Crystal record: K3InNb2O8 (P-3m1)

K3InNb2O8 was built from K3LuV2O8 (P-3m1) by replacing V by Nb, then replacing Lu by In.

Method
Our DFT code relaxed the cell in r2SCAN, with our DFT code's soft PAW datasets, plane waves to 500 eV, Gaussian smearing of 0.02 eV. That geometry also served for the hybrid HSE06 (VASP) and the hybrid B3LYP+SOC (our DFT code). A copy was also relaxed with PBEsol (our DFT code).

Computing times, on virtual CPUs of a shared AMD EPYC server
Method | k-points | One run
r2SCAN (our DFT code) | 5×5×4 | 33 s on 1 CPU
PBEsol (our DFT code) | 5×5×4 | 22 s on 1 CPU
r2SCAN+D3(BJ)-ATM (our DFT code) | 5×5×4 | 18 s on 1 CPU
SCAN+rVV10 (VASP) | 5×5×4 | not given
HSE06 (VASP) | 3×3×2 | not given
B3LYP+SOC (our DFT code) | 3×3×2 | 3 min on 2 CPUs
HSE06+BSE (VASP) | 4×4×3 | not given
One run is the wall time to compute the 14-atom cell from scratch, at fixed geometry with those k-points, plus any analysis of its bands, orbitals and charges, which differs between methods. The time of a method with +BSE in its name includes its semilocal bands and screening, but not the run whose gap it borrows.

B3LYP is a global hybrid with parameters that were fitted to molecules.

Structure
The crystal is trigonal (P-3m1). Its primitive cell in extended XYZ format, in Å:
14
Lattice="5.9727 0 0 -2.9863 5.1725 0 0 0 7.5257" pbc="T T T"
O 0 3.448 0.041
O 2.986 1.724 7.484
O -1.497 4.313 5.071
O 4.483 0.86 2.454
O 0 1.72 5.071
O 2.986 3.453 2.454
O 1.497 4.313 5.071
O 1.489 0.86 2.454
K 0 0 0
K 0 3.448 2.534
K 2.986 1.724 4.992
Nb 0 3.448 5.777
Nb 2.986 1.724 1.749
In 0 0 3.763

Nb has 4 O at 1.79 to 1.87 Å; In has 6 O at 2.16 Å.

Properties
Property | Method and value
Band gap (eV) | r2SCAN gives 4.83, HSE06 gives 5.80, PBEsol gives 4.11, B3LYP+SOC gives 6.10
Formation energy (eV/atom) | r2SCAN gives −2.451, PBEsol gives −2.262
Volume per atom (Å³) | r2SCAN gives 16.61, PBEsol gives 16.54
Bulk modulus (GPa) | PBEsol gives 46
Harmonic-mean electron mass (m_e) | r2SCAN gives 1.023, PBEsol gives 0.991
Harmonic-mean hole mass (m_e) | r2SCAN gives 2.46, PBEsol gives 2.44

In r2SCAN the gap is indirect; the valence edge is mainly O p. Local-orbital AM05 in the program SIESTA disagrees on the harmonic-mean electron mass, giving 1.348 m_e. Excitons were added by the Bethe-Salpeter equation (HSE06+BSE, in VASP), on PBEsol bands moved rigidly to the gap of HSE06. In tests, such excitons' binding energies lay up to 35% above those of published calculations. The ions are held still. In a polar crystal their screening weakens the real binding, at times severalfold if it is well under 1 eV. The equation's k-mesh and limited bands can put its refractive index 5% off, or 10% near the absorption edge. HSE06's gap is often 1 to 3 eV too narrow in a wide-gap crystal, and about 1 eV in a thin film, which puts the excitons too low by as much, and an index up to 15% too high. In HSE06+BSE, the lowest direct exciton's binding energy is 1.45 eV, the lowest bright exciton's energy is 4.53 eV and the mean refractive index at 589 nm is 1.89. The binding energy counts from the smallest direct gap, and that exciton is dark or weak.

Stability
At 0 K, r2SCAN finds a vibration that is very soft or unstable.